Relaxed structures: PbCdTe2

One point defect at a time was put into PbCdTe2: Cd vacancy (site 3 of 3); Cd-on-Te antisite (site 1 of 6). The perfect cell has 24 atoms. Its lattice was held, and the atoms relaxed.

PbCdTe2 (P1), relaxed in PBEsol (VASP):
24
Lattice="-2.5412 -4.4083 7.1669 -2.5412 4.4083 7.1669 -8.8736 2.2042 -7.1595" pbc="T T T"
Pb -5.007 0.008 -1.76
Pb -8.844 2.197 -1.763
Te -3.701 2.202 0.149
Te -7.515 0.003 0.153
Te -7.515 4.411 0.153
Pb -10.259 0.002 1.749
Pb -10.259 4.41 1.749
Cd -2.499 0 1.819
Cd -6.242 2.2 1.816
Te -8.782 -2.202 3.503
Te -4.989 -0.009 3.507
Te -8.782 2.207 3.503
Te -1.461 -2.199 3.581
Te -1.461 2.21 3.581
Cd -3.92 -2.204 5.327
Cd -3.92 2.204 5.327
Pb -7.548 0.008 5.407
Pb -11.385 2.197 5.404
Te -2.749 0.002 7.039
Te -2.749 4.411 7.039
Te -6.242 2.202 7.316
Cd -5.041 0 8.986
Cd -8.783 2.2 8.983
Te -7.53 -0.009 10.674

A neutral Cd vacancy (site 3 of 3) in PbCdTe2 (P1), 24-atom cell, relaxed in PBEsol (VASP):
23
Lattice="-2.5412 -4.4083 7.1669 -2.5412 4.4083 7.1669 -8.8736 2.2042 -7.1595" pbc="T T T"
Pb -8.81 2.204 -1.808
Pb -4.995 0.002 -1.741
Te -7.503 0.014 0.151
Te -7.503 4.398 0.177
Pb -10.31 -0.019 1.738
Cd -6.289 2.181 1.826
Pb -10.284 4.428 1.758
Te -8.755 -2.192 3.489
Te -5.013 -0.031 3.543
Te -8.785 2.204 3.524
Te -1.45 -2.223 3.603
Te -1.448 2.22 3.585
Cd -3.942 -2.208 5.327
Cd -3.924 2.203 5.308
Pb -11.573 2.192 5.376
Pb -7.408 0.016 5.479
Te -2.717 0.01 7.014
Te -2.753 4.408 7.038
Te -6.242 -2.18 7.319
Te -6.219 2.212 7.301
Cd -8.76 2.216 8.941
Cd -5.025 0.003 8.974
Te -7.522 -0.017 10.667

A neutral Cd-on-Te antisite (site 1 of 6) in PbCdTe2 (P1), 24-atom cell, relaxed in PBEsol (VASP):
24
Lattice="-2.5412 -4.4083 7.1669 -2.5412 4.4083 7.1669 -8.8736 2.2042 -7.1595" pbc="T T T"
Pb -8.836 2.192 -1.744
Te -7.467 0.039 0.185
Te -7.511 4.393 0.152
Pb -10.292 -0.133 1.696
Pb -10.266 4.509 1.726
Cd -6.195 2.242 1.781
Cd -2.474 0.014 1.934
Te -5.012 0.025 3.501
Te -9.015 2.178 3.492
Te -8.753 -2.196 3.561
Te -1.435 -2.216 3.604
Te -1.411 2.235 3.61
Cd -3.93 -2.102 5.267
Cd -3.916 2.111 5.281
Pb -7.514 0.026 5.446
Pb -7.529 4.374 5.4
Pb -11.418 2.215 5.485
Cd -2.959 4.391 6.898
Te -2.697 0.001 7.099
Te -6.156 -2.246 7.269
Te -6.17 2.238 7.32
Cd -5.019 -0.014 8.99
Cd -8.768 2.184 8.972
Te -7.525 -0.01 10.65
